Relaxed structures: CO2

Hydrostatic pressure was applied to CO2. The atoms and the lattice relaxed at each pressure.

CO2 (Pa-3), relaxed in rVV10 (VASP):
{"group": "Pa-3", "cell": {"a": 5.469}, "sites": [["C", "4a", 0, 0, 0], ["O", "8c", 0.1242, 0.1242, 0.1242]]}

CO2 (Pa-3), at 1.5 GPa, relaxed in HSE06+D3 (VASP):
{"group": "Pa-3", "cell": {"a": 5.435}, "sites": [["C", "4a", 0, 0, 0], ["O", "8c", 0.1234, 0.1234, 0.1234]]}

CO2 (Pa-3), at 1.5 GPa, relaxed in rVV10 (VASP):
{"group": "Pa-3", "cell": {"a": 5.316}, "sites": [["C", "4a", 0, 0, 0], ["O", "8c", 0.1276, 0.1276, 0.1276]]}

CO2 (Pa-3), at 1.5 GPa, relaxed in r2SCAN+D3(BJ) (our DFT code):
{"group": "Pa-3", "cell": {"a": 5.32}, "sites": [["C", "4a", 0, 0, 0], ["O", "8c", 0.1258, 0.1258, 0.1258]]}

CO2 (Pa-3), at 1.5 GPa, relaxed in LDA (CP2K):
{"group": "Pa-3", "cell": {"a": 5.173}, "sites": [["C", "4a", 0, 0, 0], ["O", "8c", 0.13, 0.13, 0.13]]}

CO2 (Pa-3), at 3 GPa, relaxed in HSE06+D3 (VASP):
{"group": "Pa-3", "cell": {"a": 5.305}, "sites": [["C", "4a", 0, 0, 0], ["O", "8c", 0.1262, 0.1262, 0.1262]]}

CO2 (Pa-3), at 3 GPa, relaxed in rVV10 (VASP):
{"group": "Pa-3", "cell": {"a": 5.218}, "sites": [["C", "4a", 0, 0, 0], ["O", "8c", 0.1299, 0.1299, 0.1299]]}

CO2 (Pa-3), at 3 GPa, relaxed in r2SCAN+D3(BJ) (our DFT code):
{"group": "Pa-3", "cell": {"a": 5.214}, "sites": [["C", "4a", 0, 0, 0], ["O", "8c", 0.1282, 0.1282, 0.1282]]}

CO2 (Pa-3), at 3 GPa, relaxed in LDA (CP2K):
{"group": "Pa-3", "cell": {"a": 5.09}, "sites": [["C", "4a", 0, 0, 0], ["O", "8c", 0.1321, 0.1321, 0.1321]]}

CO2 (Pa-3), at 6 GPa, relaxed in HSE06+D3 (VASP):
{"group": "Pa-3", "cell": {"a": 5.13}, "sites": [["C", "4a", 0, 0, 0], ["O", "8c", 0.1303, 0.1303, 0.1303]]}

CO2 (Pa-3), at 6 GPa, relaxed in rVV10 (VASP):
{"group": "Pa-3", "cell": {"a": 5.089}, "sites": [["C", "4a", 0, 0, 0], ["O", "8c", 0.133, 0.133, 0.133]]}

CO2 (Pa-3), at 6 GPa, relaxed in r2SCAN+D3(BJ) (our DFT code):
{"group": "Pa-3", "cell": {"a": 5.075}, "sites": [["C", "4a", 0, 0, 0], ["O", "8c", 0.1315, 0.1315, 0.1315]]}

CO2 (Pa-3), at 6 GPa, relaxed in LDA (CP2K):
{"group": "Pa-3", "cell": {"a": 4.977}, "sites": [["C", "4a", 0, 0, 0], ["O", "8c", 0.1349, 0.1349, 0.1349]]}
